Relaxed structures: ZrTaTi2Si4

Hydrostatic pressure was applied to ZrTaTi2Si4. The atoms and the lattice relaxed at each pressure.

ZrTaTi2Si4 (Pmm2), at 3 GPa, relaxed in PBEsol (VASP):
{"group": "Pmm2", "cell": {"a": 3.619, "b": 7.527, "c": 4.419}, "sites": [["Si", "2g", 0, 0.2596, 0.5505], ["Si", "2h", 0.5, 0.2631, 0.0521], ["Ta", "1c", 0.5, 0, 0.5496], ["Ti", "1b", 0, 0.5, 0.0505], ["Ti", "1d", 0.5, 0.5, 0.5511], ["Zr", "1a", 0, 0, 0.0496]]}

ZrTaTi2Si4 (started in Pmm2), at 3 GPa, relaxed in revTPSS (VASP) (doubtful):
{"group": "Pmmm", "cell": {"a": 3.629, "b": 4.414, "c": 7.534}, "sites": [["Si", "2q", 0, 0, 0.2592], ["Si", "2t", 0.5, 0.5, 0.2626], ["Ta", "1b", 0.5, 0, 0], ["Ti", "1d", 0.5, 0, 0.5], ["Ti", "1g", 0, 0.5, 0.5], ["Zr", "1e", 0, 0.5, 0]]}

ZrTaTi2Si4 (Pmm2), at 6 GPa, relaxed in PBEsol (VASP):
{"group": "Pmm2", "cell": {"a": 3.599, "b": 7.507, "c": 4.37}, "sites": [["Si", "2g", 0, 0.26, 0.5509], ["Si", "2h", 0.5, 0.2631, 0.0511], ["Ta", "1c", 0.5, 0, 0.5505], ["Ti", "1b", 0, 0.5, 0.0504], ["Ti", "1d", 0.5, 0.5, 0.5504], ["Zr", "1a", 0, 0, 0.0506]]}

ZrTaTi2Si4 (Pmm2), at 6 GPa, relaxed in revTPSS (VASP) (doubtful):
{"group": "Pmm2", "cell": {"a": 3.61, "b": 7.514, "c": 4.365}, "sites": [["Si", "2g", 0, 0.2596, 0.5508], ["Si", "2h", 0.5, 0.2627, 0.0507], ["Ta", "1c", 0.5, 0, 0.5509], ["Ti", "1b", 0, 0.5, 0.0506], ["Ti", "1d", 0.5, 0.5, 0.5505], ["Zr", "1a", 0, 0, 0.0509]]}

ZrTaTi2Si4 (Pmm2), at 9 GPa, relaxed in PBEsol (VASP):
{"group": "Pmm2", "cell": {"a": 3.583, "b": 7.483, "c": 4.329}, "sites": [["Si", "2g", 0, 0.2603, 0.5506], ["Si", "2h", 0.5, 0.2632, 0.0516], ["Ta", "1c", 0.5, 0, 0.55], ["Ti", "1b", 0, 0.5, 0.0507], ["Ti", "1d", 0.5, 0.5, 0.551], ["Zr", "1a", 0, 0, 0.05]]}

ZrTaTi2Si4 (started in Pmm2), at 9 GPa, relaxed in revTPSS (VASP) (doubtful):
{"group": "Pmmm", "cell": {"a": 3.592, "b": 4.325, "c": 7.491}, "sites": [["Si", "2q", 0, 0, 0.2599], ["Si", "2t", 0.5, 0.5, 0.2627], ["Ta", "1b", 0.5, 0, 0], ["Ti", "1d", 0.5, 0, 0.5], ["Ti", "1g", 0, 0.5, 0.5], ["Zr", "1e", 0, 0.5, 0]]}

ZrTaTi2Si4 (Pmm2), at 12 GPa, relaxed in PBEsol (VASP):
{"group": "Pmm2", "cell": {"a": 3.565, "b": 7.462, "c": 4.292}, "sites": [["Si", "2g", 0, 0.2606, 0.5508], ["Si", "2h", 0.5, 0.2632, 0.0509], ["Ta", "1c", 0.5, 0, 0.5507], ["Ti", "1b", 0, 0.5, 0.0506], ["Ti", "1d", 0.5, 0.5, 0.5506], ["Zr", "1a", 0, 0, 0.0507]]}

ZrTaTi2Si4 (Pmm2), at 12 GPa, relaxed in revTPSS (VASP) (doubtful):
{"group": "Pmm2", "cell": {"a": 3.576, "b": 7.469, "c": 4.288}, "sites": [["Si", "2g", 0, 0.2601, 0.5508], ["Si", "2h", 0.5, 0.2627, 0.0507], ["Ta", "1c", 0.5, 0, 0.5508], ["Ti", "1b", 0, 0.5, 0.0506], ["Ti", "1d", 0.5, 0.5, 0.5506], ["Zr", "1a", 0, 0, 0.0509]]}
